Relaxed structures: K2FeC4O4

In K2FeC4O4, one Fe atom in 4 was replaced by Mn, Ru or Os. All runs used one cell of 44 atoms, in which the atoms and the lattice relaxed.

K2FeC4O4 (Fddd), relaxed in HSE06:
{"group": "Fddd", "origin": 2, "cell": {"a": 5.576, "b": 11.553, "c": 23.516}, "sites": [["C", "32h", 0.0723, 0.3028, 0.8313], ["Fe", "8b", 0.125, 0.125, 0.625], ["K", "16g", 0.125, 0.125, 0.3017], ["O", "32h", 0.0368, 0.2583, 0.4489]]}

K2FeC4O4 (Fddd), relaxed in PBEsol:
{"group": "Fddd", "origin": 2, "cell": {"a": 5.566, "b": 11.366, "c": 23.15}, "sites": [["C", "32h", 0.0739, 0.3012, 0.8305], ["Fe", "8b", 0.125, 0.125, 0.625], ["K", "16g", 0.125, 0.125, 0.3027], ["O", "32h", 0.032, 0.2565, 0.4504]]}

K2FeC4O4 (Fddd), relaxed in r2SCAN+rVV10:
{"group": "Fddd", "origin": 2, "cell": {"a": 5.531, "b": 11.349, "c": 22.527}, "sites": [["C", "32h", 0.0746, 0.3002, 0.8296], ["Fe", "8b", 0.125, 0.125, 0.625], ["K", "16g", 0.125, 0.125, 0.3029], ["O", "32h", 0.0312, 0.2539, 0.4514]]}

Mn substituting for Fe in K2FeC4O4 (Fddd), 1 in 4, spin-polarized, relaxed in HSE06:
{"group": "C222", "cell": {"a": 5.584, "b": 11.52, "c": 23.625}, "sites": [["C", "8l", 0.0528, 0.1777, 0.2946], ["C", "8l", 0.0529, 0.3221, 0.2073], ["C", "8l", 0.1972, 0.0723, 0.4564], ["C", "8l", 0.2041, 0.4324, 0.0462], ["Fe", "2d", 0, 0, 0.5], ["Fe", "4k", 0.25, 0.25, 0.251], ["K", "4i", 0, 0, 0.1785], ["K", "4j", 0, 0.5, 0.324], ["K", "4k", 0.25, 0.25, 0.5729], ["K", "4k", 0.25, 0.25, 0.9254], ["Mn", "2b", 0, 0.5, 0], ["O", "8l", 0.0879, 0.3663, 0.8228], ["O", "8l", 0.0881, 0.1333, 0.6754], ["O", "8l", 0.1602, 0.1166, 0.076], ["O", "8l", 0.1619, 0.3833, 0.4264]]}

Mn substituting for Fe in K2FeC4O4 (Fddd), 1 in 4, spin-polarized, relaxed in PBEsol:
{"group": "C222", "cell": {"a": 5.579, "b": 11.306, "c": 23.262}, "sites": [["C", "8l", 0.0513, 0.1762, 0.2952], ["C", "8l", 0.0514, 0.3236, 0.2063], ["C", "8l", 0.1987, 0.0738, 0.4556], ["C", "8l", 0.2058, 0.432, 0.047], ["Fe", "2d", 0, 0, 0.5], ["Fe", "4k", 0.25, 0.25, 0.2508], ["K", "4i", 0, 0, 0.1793], ["K", "4j", 0, 0.5, 0.3228], ["K", "4k", 0.25, 0.25, 0.572], ["K", "4k", 0.25, 0.25, 0.9268], ["Mn", "2b", 0, 0.5, 0], ["O", "8l", 0.0924, 0.3681, 0.8246], ["O", "8l", 0.0928, 0.1316, 0.674], ["O", "8l", 0.1552, 0.1176, 0.0775], ["O", "8l", 0.1573, 0.3815, 0.4248]]}

Mn substituting for Fe in K2FeC4O4 (Fddd), 1 in 4, spin-polarized, relaxed in r2SCAN:
{"group": "C222", "cell": {"a": 5.55, "b": 11.465, "c": 23.047}, "sites": [["C", "8l", 0.0514, 0.1758, 0.2953], ["C", "8l", 0.0514, 0.3239, 0.2062], ["C", "8l", 0.1986, 0.0742, 0.4555], ["C", "8l", 0.2057, 0.4309, 0.0471], ["Fe", "2d", 0, 0, 0.5], ["Fe", "4k", 0.25, 0.25, 0.2508], ["K", "4i", 0, 0, 0.1786], ["K", "4j", 0, 0.5, 0.3237], ["K", "4k", 0.25, 0.25, 0.5728], ["K", "4k", 0.25, 0.25, 0.926], ["Mn", "2b", 0, 0.5, 0], ["O", "8l", 0.0916, 0.3693, 0.8244], ["O", "8l", 0.0918, 0.1302, 0.6741], ["O", "8l", 0.1567, 0.1198, 0.0774], ["O", "8l", 0.1583, 0.3802, 0.425]]}

Mn substituting for Fe in K2FeC4O4 (Fddd), 1 in 4, spin-polarized, relaxed in r2SCAN+rVV10:
{"group": "C222", "cell": {"a": 5.543, "b": 11.295, "c": 22.623}, "sites": [["C", "8l", 0.0505, 0.3246, 0.2053], ["C", "8l", 0.0506, 0.1751, 0.296], ["C", "8l", 0.1994, 0.0749, 0.4548], ["C", "8l", 0.2064, 0.4301, 0.0479], ["Fe", "2d", 0, 0, 0.5], ["Fe", "4k", 0.25, 0.25, 0.2507], ["K", "4i", 0, 0, 0.1796], ["K", "4j", 0, 0.5, 0.3226], ["K", "4k", 0.25, 0.25, 0.5719], ["K", "4k", 0.25, 0.25, 0.9274], ["Mn", "2b", 0, 0.5, 0], ["O", "8l", 0.0937, 0.3703, 0.8257], ["O", "8l", 0.0938, 0.129, 0.6731], ["O", "8l", 0.1548, 0.1212, 0.0785], ["O", "8l", 0.1562, 0.379, 0.4239]]}

Ru substituting for Fe in K2FeC4O4 (Fddd), 1 in 4, relaxed in HSE06:
{"group": "C222", "cell": {"a": 5.619, "b": 11.571, "c": 23.708}, "sites": [["C", "8l", 0.053, 0.1778, 0.2966], ["C", "8l", 0.0533, 0.3221, 0.2102], ["C", "8l", 0.197, 0.0722, 0.4569], ["C", "8l", 0.2113, 0.425, 0.0492], ["Fe", "2d", 0, 0, 0.5], ["Fe", "4k", 0.25, 0.25, 0.2535], ["K", "4i", 0, 0, 0.1828], ["K", "4j", 0, 0.5, 0.3258], ["K", "4k", 0.25, 0.25, 0.5722], ["K", "4k", 0.25, 0.25, 0.9226], ["O", "8l", 0.0876, 0.3664, 0.8194], ["O", "8l", 0.0886, 0.1333, 0.6739], ["O", "8l", 0.1542, 0.1173, 0.0809], ["O", "8l", 0.1615, 0.3833, 0.4275], ["Ru", "2b", 0, 0.5, 0]]}

Ru substituting for Fe in K2FeC4O4 (Fddd), 1 in 4, relaxed in PBEsol:
{"group": "C222", "cell": {"a": 5.604, "b": 11.398, "c": 23.336}, "sites": [["C", "8l", 0.0513, 0.1763, 0.2972], ["C", "8l", 0.0517, 0.3236, 0.2094], ["C", "8l", 0.1987, 0.0738, 0.4562], ["C", "8l", 0.212, 0.4232, 0.0497], ["Fe", "2d", 0, 0, 0.5], ["Fe", "4k", 0.25, 0.25, 0.2534], ["K", "4i", 0, 0, 0.1834], ["K", "4j", 0, 0.5, 0.3248], ["K", "4k", 0.25, 0.25, 0.5713], ["K", "4k", 0.25, 0.25, 0.9234], ["O", "8l", 0.0925, 0.3684, 0.8209], ["O", "8l", 0.0935, 0.1314, 0.6726], ["O", "8l", 0.1505, 0.1193, 0.0823], ["O", "8l", 0.1566, 0.3814, 0.4261], ["Ru", "2b", 0, 0.5, 0]]}

Ru substituting for Fe in K2FeC4O4 (Fddd), 1 in 4, relaxed in r2SCAN:
{"group": "C222", "cell": {"a": 5.58, "b": 11.518, "c": 23.175}, "sites": [["C", "8l", 0.0515, 0.1759, 0.2975], ["C", "8l", 0.0518, 0.324, 0.2096], ["C", "8l", 0.1984, 0.0742, 0.4561], ["C", "8l", 0.2121, 0.4232, 0.0503], ["Fe", "2d", 0, 0, 0.5], ["Fe", "4k", 0.25, 0.25, 0.2537], ["K", "4i", 0, 0, 0.1833], ["K", "4j", 0, 0.5, 0.3257], ["K", "4k", 0.25, 0.25, 0.572], ["K", "4k", 0.25, 0.25, 0.9222], ["O", "8l", 0.0913, 0.3697, 0.8205], ["O", "8l", 0.0923, 0.1299, 0.6727], ["O", "8l", 0.1522, 0.1199, 0.083], ["O", "8l", 0.1579, 0.38, 0.4262], ["Ru", "2b", 0, 0.5, 0]]}

Ru substituting for Fe in K2FeC4O4 (Fddd), 1 in 4, relaxed in r2SCAN+rVV10:
{"group": "C222", "cell": {"a": 5.564, "b": 11.359, "c": 22.77}, "sites": [["C", "8l", 0.0505, 0.1751, 0.2985], ["C", "8l", 0.0508, 0.3247, 0.2092], ["C", "8l", 0.1995, 0.0749, 0.4554], ["C", "8l", 0.2129, 0.4224, 0.0512], ["Fe", "2d", 0, 0, 0.5], ["Fe", "4k", 0.25, 0.25, 0.2539], ["K", "4i", 0, 0, 0.1846], ["K", "4j", 0, 0.5, 0.3251], ["K", "4k", 0.25, 0.25, 0.5709], ["K", "4k", 0.25, 0.25, 0.9228], ["O", "8l", 0.0936, 0.3709, 0.8213], ["O", "8l", 0.0945, 0.1286, 0.6713], ["O", "8l", 0.1508, 0.121, 0.0845], ["O", "8l", 0.1555, 0.3787, 0.4253], ["Ru", "2b", 0, 0.5, 0]]}

Os substituting for Fe in K2FeC4O4 (Fddd), 1 in 4, relaxed in HSE06:
{"group": "C222", "cell": {"a": 5.608, "b": 11.621, "c": 23.7}, "sites": [["C", "8l", 0.0528, 0.1778, 0.2966], ["C", "8l", 0.0533, 0.3222, 0.2104], ["C", "8l", 0.1972, 0.0722, 0.457], ["C", "8l", 0.2121, 0.4251, 0.0493], ["Fe", "2d", 0, 0, 0.5], ["Fe", "4k", 0.25, 0.25, 0.2536], ["K", "4i", 0, 0, 0.1823], ["K", "4j", 0, 0.5, 0.3259], ["K", "4k", 0.25, 0.25, 0.5723], ["K", "4k", 0.25, 0.25, 0.9216], ["O", "8l", 0.0875, 0.3668, 0.8191], ["O", "8l", 0.0888, 0.1332, 0.674], ["O", "8l", 0.1542, 0.1188, 0.0808], ["O", "8l", 0.1613, 0.3832, 0.4276], ["Os", "2b", 0, 0.5, 0]]}

Os substituting for Fe in K2FeC4O4 (Fddd), 1 in 4, relaxed in PBEsol:
{"group": "C222", "cell": {"a": 5.593, "b": 11.453, "c": 23.314}, "sites": [["C", "8l", 0.0511, 0.1763, 0.2973], ["C", "8l", 0.0517, 0.3237, 0.2096], ["C", "8l", 0.1989, 0.0737, 0.4562], ["C", "8l", 0.2129, 0.4233, 0.0498], ["Fe", "2d", 0, 0, 0.5], ["Fe", "4k", 0.25, 0.25, 0.2535], ["K", "4i", 0, 0, 0.183], ["K", "4j", 0, 0.5, 0.3249], ["K", "4k", 0.25, 0.25, 0.5714], ["K", "4k", 0.25, 0.25, 0.9223], ["O", "8l", 0.0924, 0.3687, 0.8207], ["O", "8l", 0.0938, 0.1313, 0.6726], ["O", "8l", 0.1503, 0.121, 0.0822], ["O", "8l", 0.1563, 0.3813, 0.4261], ["Os", "2b", 0, 0.5, 0]]}

Os substituting for Fe in K2FeC4O4 (Fddd), 1 in 4, relaxed in r2SCAN:
{"group": "C222", "cell": {"a": 5.566, "b": 11.58, "c": 23.147}, "sites": [["C", "8l", 0.0513, 0.1759, 0.2976], ["C", "8l", 0.0519, 0.3241, 0.2097], ["C", "8l", 0.1986, 0.0741, 0.4561], ["C", "8l", 0.2127, 0.4234, 0.0502], ["Fe", "2d", 0, 0, 0.5], ["Fe", "4k", 0.25, 0.25, 0.2537], ["K", "4i", 0, 0, 0.1826], ["K", "4j", 0, 0.5, 0.3258], ["K", "4k", 0.25, 0.25, 0.572], ["K", "4k", 0.25, 0.25, 0.9211], ["O", "8l", 0.0911, 0.3702, 0.8203], ["O", "8l", 0.0926, 0.1299, 0.6726], ["O", "8l", 0.1522, 0.1215, 0.0827], ["O", "8l", 0.1576, 0.3798, 0.4263], ["Os", "2b", 0, 0.5, 0]]}

Os substituting for Fe in K2FeC4O4 (Fddd), 1 in 4, relaxed in r2SCAN+rVV10:
{"group": "C222", "cell": {"a": 5.557, "b": 11.421, "c": 22.733}, "sites": [["C", "8l", 0.0504, 0.1752, 0.2985], ["C", "8l", 0.051, 0.3248, 0.2092], ["C", "8l", 0.1996, 0.0748, 0.4555], ["C", "8l", 0.2135, 0.4227, 0.0512], ["Fe", "2d", 0, 0, 0.5], ["Fe", "4k", 0.25, 0.25, 0.254], ["K", "4i", 0, 0, 0.184], ["K", "4j", 0, 0.5, 0.3248], ["K", "4k", 0.25, 0.25, 0.5709], ["K", "4k", 0.25, 0.25, 0.9217], ["O", "8l", 0.0931, 0.3713, 0.8212], ["O", "8l", 0.0947, 0.1286, 0.6714], ["O", "8l", 0.1509, 0.1226, 0.0842], ["O", "8l", 0.1554, 0.3785, 0.4254], ["Os", "2b", 0, 0.5, 0]]}
